MgHg2SSe2 (Immm)

This crystal was built from MgCd2SSe2 (Immm; itself made from CdSe by substitution) by replacing Cd by Hg.

How was it computed?
We optimised the atoms and lattice with plane-wave r2SCAN in our DFT code, keeping the symmetry. For comparison we relaxed it with the hybrid HSE06 (our DFT code), PBEsol (Quantum ESPRESSO) and the machine-learned potential PET-MAD-S 1.6.

Computing times, on virtual CPUs of a shared AMD EPYC server
Method | k-points | One run
r2SCAN (our DFT code) | 10×10×10 | 1.8 min on 1 CPU
r2SCAN (GPAW) | 10×10×10 | not given
PBEsol (Quantum ESPRESSO) | 10×10×10 | not given
LAK (VASP) | 10×10×10 | not given
mTASK (VASP) | 10×10×10 | not given
HSE06 (our DFT code) | 10×10×10 | 51 s on 16 CPUs
PET-MAD-S 1.6 | n/a | under 1 s on 1 CPU
One run is the wall time to compute the 6-atom cell from scratch, at fixed geometry with those k-points, plus any analysis of its bands, orbitals and charges, which differs between methods.

A machine-learned potential finds that this structure, once disturbed, distorts and gains at least 61 meV per atom. The formation energy's elemental references include the S8 molecule. HSE06 tends to make a metal's bands too wide and its moments too large, so a GGA is often nearer to measurement. The density of states is a broadened average over interpolated bands, and can be 20% or more from the value at the Fermi level itself.

What does the calculation predict?
Property | Method and value
Formation energy (eV/atom) | r2SCAN gives −0.529, HSE06 gives −0.486, PBEsol gives −0.449, PET-MAD-S 1.6 gives −0.537
Volume per atom (Å³) | r2SCAN gives 22.08, HSE06 gives 21.93, PBEsol gives 21.45, PET-MAD-S 1.6 gives 22.25
Density of states at E_F (states/eV per atom) | r2SCAN gives 0.26, HSE06 gives 0.19, PBEsol gives 0.31

It has no band gap in r2SCAN, and the states at the Fermi level are mainly Se p and S p. It has none in HSE06 either.

What is known of its stability?
At 0 K, PET-MAD-S 1.6 finds almost no stiffness against one strain.

Where are the atoms?
{"space_group": "Immm (No. 71)", "abc_angstrom": [3.994, 5.464, 12.138], "angles": [90, 90, 90], "sites": [["Mg", "2c", 0, 0, 0.5], ["S", "2b", 0.5, 0, 0], ["Se", "4j", 0, 0.5, 0.1562], ["Hg", "4i", 0, 0, 0.1582]]}